Relaxed structures: Ni2Ag2In5Bi

Biaxial strain was applied to Ni2Ag2In5Bi in the (0001) plane. Positive strain is tensile. Indices refer to the conventional cell of the ordered crystal (P3m1). The atoms and the rest of the lattice relaxed, so that the only stress is the imposed one.

Ni2Ag2In5Bi (P3m1), relaxed in PBEsol:
{"group": "P3m1", "cell": {"a": 4.508, "c": 11.713}, "sites": [["Ag", "1a", 0, 0, 0.4117], ["Ag", "1a", 0, 0, 0.9346], ["Bi", "1a", 0, 0, 0.671], ["In", "1a", 0, 0, 0.1738], ["In", "1b", "1/3", "2/3", 0.0333], ["In", "1b", "1/3", "2/3", 0.5082], ["In", "1c", "2/3", "1/3", 0.309], ["In", "1c", "2/3", "1/3", 0.8396], ["Ni", "1c", "2/3", "1/3", 0.0818], ["Ni", "1c", "2/3", "1/3", 0.5369]]}

Ni2Ag2In5Bi (P3m1), relaxed in r2SCAN+rVV10:
{"group": "P3m1", "cell": {"a": 4.517, "c": 11.737}, "sites": [["Ag", "1a", 0, 0, 0.4108], ["Ag", "1a", 0, 0, 0.9346], ["Bi", "1a", 0, 0, 0.6715], ["In", "1a", 0, 0, 0.1735], ["In", "1b", "1/3", "2/3", 0.0343], ["In", "1b", "1/3", "2/3", 0.5085], ["In", "1c", "2/3", "1/3", 0.3086], ["In", "1c", "2/3", "1/3", 0.8401], ["Ni", "1c", "2/3", "1/3", 0.0823], ["Ni", "1c", "2/3", "1/3", 0.5359]]}

Ni2Ag2In5Bi (P3m1), relaxed in HSE06:
{"group": "P3m1", "cell": {"a": 4.569, "c": 11.687}, "sites": [["Ag", "1a", 0, 0, 0.4123], ["Ag", "1a", 0, 0, 0.9338], ["Bi", "1a", 0, 0, 0.6719], ["In", "1a", 0, 0, 0.173], ["In", "1b", "1/3", "2/3", 0.0346], ["In", "1b", "1/3", "2/3", 0.5096], ["In", "1c", "2/3", "1/3", 0.3089], ["In", "1c", "2/3", "1/3", 0.8365], ["Ni", "1c", "2/3", "1/3", 0.081], ["Ni", "1c", "2/3", "1/3", 0.5383]]}

Ni2Ag2In5Bi (P3m1), -3% biaxial strain in the (0001) plane, relaxed in r2SCAN:
{"group": "P3m1", "cell": {"a": 4.4, "c": 12.501}, "sites": [["Ag", "1a", 0, 0, 0.4071], ["Ag", "1a", 0, 0, 0.9387], ["Bi", "1a", 0, 0, 0.6593], ["In", "1a", 0, 0, 0.1749], ["In", "1b", "1/3", "2/3", 0.0365], ["In", "1b", "1/3", "2/3", 0.5058], ["In", "1c", "2/3", "1/3", 0.3091], ["In", "1c", "2/3", "1/3", 0.8429], ["Ni", "1c", "2/3", "1/3", 0.0976], ["Ni", "1c", "2/3", "1/3", 0.5282]]}

Ni2Ag2In5Bi (P3m1), -3% biaxial strain in the (0001) plane, relaxed in PBEsol:
{"group": "P3m1", "cell": {"a": 4.373, "c": 12.248}, "sites": [["Ag", "1a", 0, 0, 0.4088], ["Ag", "1a", 0, 0, 0.9369], ["Bi", "1a", 0, 0, 0.665], ["In", "1a", 0, 0, 0.1746], ["In", "1b", "1/3", "2/3", 0.0341], ["In", "1b", "1/3", "2/3", 0.5057], ["In", "1c", "2/3", "1/3", 0.3091], ["In", "1c", "2/3", "1/3", 0.8405], ["Ni", "1c", "2/3", "1/3", 0.0918], ["Ni", "1c", "2/3", "1/3", 0.5336]]}

Ni2Ag2In5Bi (P3m1), -3% biaxial strain in the (0001) plane, relaxed in r2SCAN+rVV10:
{"group": "P3m1", "cell": {"a": 4.381, "c": 12.297}, "sites": [["Ag", "1a", 0, 0, 0.4077], ["Ag", "1a", 0, 0, 0.9373], ["Bi", "1a", 0, 0, 0.6641], ["In", "1a", 0, 0, 0.1744], ["In", "1b", "1/3", "2/3", 0.0352], ["In", "1b", "1/3", "2/3", 0.5061], ["In", "1c", "2/3", "1/3", 0.3087], ["In", "1c", "2/3", "1/3", 0.8418], ["Ni", "1c", "2/3", "1/3", 0.093], ["Ni", "1c", "2/3", "1/3", 0.5317]]}

Ni2Ag2In5Bi (P3m1), -3% biaxial strain in the (0001) plane, relaxed in HSE06:
{"group": "P3m1", "cell": {"a": 4.433, "c": 12.298}, "sites": [["Ag", "1a", 0, 0, 0.4086], ["Ag", "1a", 0, 0, 0.937], ["Bi", "1a", 0, 0, 0.6621], ["In", "1a", 0, 0, 0.1736], ["In", "1b", "1/3", "2/3", 0.0366], ["In", "1b", "1/3", "2/3", 0.5067], ["In", "1c", "2/3", "1/3", 0.3088], ["In", "1c", "2/3", "1/3", 0.8405], ["Ni", "1c", "2/3", "1/3", 0.0935], ["Ni", "1c", "2/3", "1/3", 0.5328]]}

Ni2Ag2In5Bi (P3m1), -1.5% biaxial strain in the (0001) plane, relaxed in r2SCAN:
{"group": "P3m1", "cell": {"a": 4.468, "c": 12.094}, "sites": [["Ag", "1a", 0, 0, 0.4092], ["Ag", "1a", 0, 0, 0.9362], ["Bi", "1a", 0, 0, 0.6683], ["In", "1a", 0, 0, 0.1739], ["In", "1b", "1/3", "2/3", 0.036], ["In", "1b", "1/3", "2/3", 0.5089], ["In", "1c", "2/3", "1/3", 0.3077], ["In", "1c", "2/3", "1/3", 0.8432], ["Ni", "1c", "2/3", "1/3", 0.0876], ["Ni", "1c", "2/3", "1/3", 0.5291]]}

Ni2Ag2In5Bi (P3m1), -1.5% biaxial strain in the (0001) plane, relaxed in PBEsol:
{"group": "P3m1", "cell": {"a": 4.441, "c": 11.952}, "sites": [["Ag", "1a", 0, 0, 0.4103], ["Ag", "1a", 0, 0, 0.9359], ["Bi", "1a", 0, 0, 0.669], ["In", "1a", 0, 0, 0.1741], ["In", "1b", "1/3", "2/3", 0.0344], ["In", "1b", "1/3", "2/3", 0.5072], ["In", "1c", "2/3", "1/3", 0.3083], ["In", "1c", "2/3", "1/3", 0.8414], ["Ni", "1c", "2/3", "1/3", 0.0854], ["Ni", "1c", "2/3", "1/3", 0.5339]]}

Ni2Ag2In5Bi (P3m1), -1.5% biaxial strain in the (0001) plane, relaxed in r2SCAN+rVV10:
{"group": "P3m1", "cell": {"a": 4.449, "c": 11.973}, "sites": [["Ag", "1a", 0, 0, 0.4095], ["Ag", "1a", 0, 0, 0.9358], ["Bi", "1a", 0, 0, 0.6695], ["In", "1a", 0, 0, 0.1739], ["In", "1b", "1/3", "2/3", 0.035], ["In", "1b", "1/3", "2/3", 0.5082], ["In", "1c", "2/3", "1/3", 0.308], ["In", "1c", "2/3", "1/3", 0.8417], ["Ni", "1c", "2/3", "1/3", 0.0858], ["Ni", "1c", "2/3", "1/3", 0.5325]]}

Ni2Ag2In5Bi (P3m1), -1.5% biaxial strain in the (0001) plane, relaxed in HSE06:
{"group": "P3m1", "cell": {"a": 4.502, "c": 11.94}, "sites": [["Ag", "1a", 0, 0, 0.411], ["Ag", "1a", 0, 0, 0.935], ["Bi", "1a", 0, 0, 0.6695], ["In", "1a", 0, 0, 0.1734], ["In", "1b", "1/3", "2/3", 0.0354], ["In", "1b", "1/3", "2/3", 0.5102], ["In", "1c", "2/3", "1/3", 0.3082], ["In", "1c", "2/3", "1/3", 0.8392], ["Ni", "1c", "2/3", "1/3", 0.0849], ["Ni", "1c", "2/3", "1/3", 0.5332]]}

Ni2Ag2In5Bi (P3m1), +1.5% biaxial strain in the (0001) plane, relaxed in r2SCAN:
{"group": "P3m1", "cell": {"a": 4.604, "c": 11.638}, "sites": [["Ag", "1a", 0, 0, 0.4119], ["Ag", "1a", 0, 0, 0.9339], ["Bi", "1a", 0, 0, 0.6726], ["In", "1a", 0, 0, 0.1732], ["In", "1b", "1/3", "2/3", 0.0343], ["In", "1b", "1/3", "2/3", 0.5093], ["In", "1c", "2/3", "1/3", 0.3088], ["In", "1c", "2/3", "1/3", 0.8391], ["Ni", "1c", "2/3", "1/3", 0.0806], ["Ni", "1c", "2/3", "1/3", 0.5362]]}

Ni2Ag2In5Bi (P3m1), +1.5% biaxial strain in the (0001) plane, relaxed in PBEsol:
{"group": "P3m1", "cell": {"a": 4.576, "c": 11.471}, "sites": [["Ag", "1a", 0, 0, 0.4128], ["Ag", "1a", 0, 0, 0.9332], ["Bi", "1a", 0, 0, 0.6721], ["In", "1a", 0, 0, 0.1733], ["In", "1b", "1/3", "2/3", 0.0315], ["In", "1b", "1/3", "2/3", 0.508], ["In", "1c", "2/3", "1/3", 0.3105], ["In", "1c", "2/3", "1/3", 0.836], ["Ni", "1c", "2/3", "1/3", 0.0784], ["Ni", "1c", "2/3", "1/3", 0.5441]]}

Ni2Ag2In5Bi (P3m1), +1.5% biaxial strain in the (0001) plane, relaxed in r2SCAN+rVV10:
{"group": "P3m1", "cell": {"a": 4.584, "c": 11.501}, "sites": [["Ag", "1a", 0, 0, 0.4121], ["Ag", "1a", 0, 0, 0.9334], ["Bi", "1a", 0, 0, 0.6729], ["In", "1a", 0, 0, 0.1731], ["In", "1b", "1/3", "2/3", 0.0327], ["In", "1b", "1/3", "2/3", 0.508], ["In", "1c", "2/3", "1/3", 0.31], ["In", "1c", "2/3", "1/3", 0.8362], ["Ni", "1c", "2/3", "1/3", 0.079], ["Ni", "1c", "2/3", "1/3", 0.5425]]}

Ni2Ag2In5Bi (P3m1), +1.5% biaxial strain in the (0001) plane, relaxed in HSE06:
{"group": "P3m1", "cell": {"a": 4.639, "c": 11.481}, "sites": [["Ag", "1a", 0, 0, 0.4139], ["Ag", "1a", 0, 0, 0.9335], ["Bi", "1a", 0, 0, 0.6738], ["In", "1a", 0, 0, 0.1731], ["In", "1b", "1/3", "2/3", 0.0331], ["In", "1b", "1/3", "2/3", 0.5104], ["In", "1c", "2/3", "1/3", 0.3099], ["In", "1c", "2/3", "1/3", 0.8322], ["Ni", "1c", "2/3", "1/3", 0.0776], ["Ni", "1c", "2/3", "1/3", 0.5423]]}

Ni2Ag2In5Bi (P3m1), +3% biaxial strain in the (0001) plane, relaxed in r2SCAN:
{"group": "P3m1", "cell": {"a": 4.672, "c": 11.429}, "sites": [["Ag", "1a", 0, 0, 0.4133], ["Ag", "1a", 0, 0, 0.9334], ["Bi", "1a", 0, 0, 0.674], ["In", "1a", 0, 0, 0.1733], ["In", "1b", "1/3", "2/3", 0.0326], ["In", "1b", "1/3", "2/3", 0.5096], ["In", "1c", "2/3", "1/3", 0.3102], ["In", "1c", "2/3", "1/3", 0.8343], ["Ni", "1c", "2/3", "1/3", 0.0773], ["Ni", "1c", "2/3", "1/3", 0.542]]}

Ni2Ag2In5Bi (P3m1), +3% biaxial strain in the (0001) plane, relaxed in PBEsol:
{"group": "P3m1", "cell": {"a": 4.644, "c": 11.273}, "sites": [["Ag", "1a", 0, 0, 0.414], ["Ag", "1a", 0, 0, 0.9328], ["Bi", "1a", 0, 0, 0.6731], ["In", "1a", 0, 0, 0.1733], ["In", "1b", "1/3", "2/3", 0.0296], ["In", "1b", "1/3", "2/3", 0.5089], ["In", "1c", "2/3", "1/3", 0.3119], ["In", "1c", "2/3", "1/3", 0.8314], ["Ni", "1c", "2/3", "1/3", 0.0751], ["Ni", "1c", "2/3", "1/3", 0.5499]]}

Ni2Ag2In5Bi (P3m1), +3% biaxial strain in the (0001) plane, relaxed in r2SCAN+rVV10:
{"group": "P3m1", "cell": {"a": 4.652, "c": 11.303}, "sites": [["Ag", "1a", 0, 0, 0.4132], ["Ag", "1a", 0, 0, 0.9327], ["Bi", "1a", 0, 0, 0.6735], ["In", "1a", 0, 0, 0.1731], ["In", "1b", "1/3", "2/3", 0.0307], ["In", "1b", "1/3", "2/3", 0.5084], ["In", "1c", "2/3", "1/3", 0.3116], ["In", "1c", "2/3", "1/3", 0.8317], ["Ni", "1c", "2/3", "1/3", 0.0759], ["Ni", "1c", "2/3", "1/3", 0.549]]}

Ni2Ag2In5Bi (P3m1), +3% biaxial strain in the (0001) plane, relaxed in HSE06:
{"group": "P3m1", "cell": {"a": 4.708, "c": 11.294}, "sites": [["Ag", "1a", 0, 0, 0.4148], ["Ag", "1a", 0, 0, 0.933], ["Bi", "1a", 0, 0, 0.6743], ["In", "1a", 0, 0, 0.1733], ["In", "1b", "1/3", "2/3", 0.0311], ["In", "1b", "1/3", "2/3", 0.5109], ["In", "1c", "2/3", "1/3", 0.3114], ["In", "1c", "2/3", "1/3", 0.8277], ["Ni", "1c", "2/3", "1/3", 0.0741], ["Ni", "1c", "2/3", "1/3", 0.5493]]}

Ni2Ag2In5Bi (P3m1), +3% biaxial strain in the (0001) plane, other dimensions held, relaxed in r2SCAN:
{"group": "P3m1", "cell": {"a": 4.672, "c": 11.876}, "sites": [["Ag", "1a", 0, 0, 0.4118], ["Ag", "1a", 0, 0, 0.9351], ["Bi", "1a", 0, 0, 0.6711], ["In", "1a", 0, 0, 0.1731], ["In", "1b", "1/3", "2/3", 0.0371], ["In", "1b", "1/3", "2/3", 0.5112], ["In", "1c", "2/3", "1/3", 0.3067], ["In", "1c", "2/3", "1/3", 0.8451], ["Ni", "1c", "2/3", "1/3", 0.0829], ["Ni", "1c", "2/3", "1/3", 0.5259]]}

Ni2Ag2In5Bi (P3m1), +3% biaxial strain in the (0001) plane, other dimensions held, relaxed in PBEsol:
{"group": "P3m1", "cell": {"a": 4.644, "c": 11.712}, "sites": [["Ag", "1a", 0, 0, 0.413], ["Ag", "1a", 0, 0, 0.9347], ["Bi", "1a", 0, 0, 0.671], ["In", "1a", 0, 0, 0.1735], ["In", "1b", "1/3", "2/3", 0.0341], ["In", "1b", "1/3", "2/3", 0.5095], ["In", "1c", "2/3", "1/3", 0.3086], ["In", "1c", "2/3", "1/3", 0.8419], ["Ni", "1c", "2/3", "1/3", 0.0809], ["Ni", "1c", "2/3", "1/3", 0.5328]]}

Ni2Ag2In5Bi (P3m1), +3% biaxial strain in the (0001) plane, other dimensions held, relaxed in r2SCAN+rVV10:
{"group": "P3m1", "cell": {"a": 4.652, "c": 11.742}, "sites": [["Ag", "1a", 0, 0, 0.4122], ["Ag", "1a", 0, 0, 0.9349], ["Bi", "1a", 0, 0, 0.6724], ["In", "1a", 0, 0, 0.1734], ["In", "1b", "1/3", "2/3", 0.0356], ["In", "1b", "1/3", "2/3", 0.5099], ["In", "1c", "2/3", "1/3", 0.3077], ["In", "1c", "2/3", "1/3", 0.8422], ["Ni", "1c", "2/3", "1/3", 0.0813], ["Ni", "1c", "2/3", "1/3", 0.5305]]}

Ni2Ag2In5Bi (P3m1), +3% biaxial strain in the (0001) plane, other dimensions held, relaxed in HSE06:
{"group": "P3m1", "cell": {"a": 4.708, "c": 11.675}, "sites": [["Ag", "1a", 0, 0, 0.4148], ["Ag", "1a", 0, 0, 0.9348], ["Bi", "1a", 0, 0, 0.6749], ["In", "1a", 0, 0, 0.1735], ["In", "1b", "1/3", "2/3", 0.0358], ["In", "1b", "1/3", "2/3", 0.5119], ["In", "1c", "2/3", "1/3", 0.3078], ["In", "1c", "2/3", "1/3", 0.8356], ["Ni", "1c", "2/3", "1/3", 0.079], ["Ni", "1c", "2/3", "1/3", 0.5318]]}
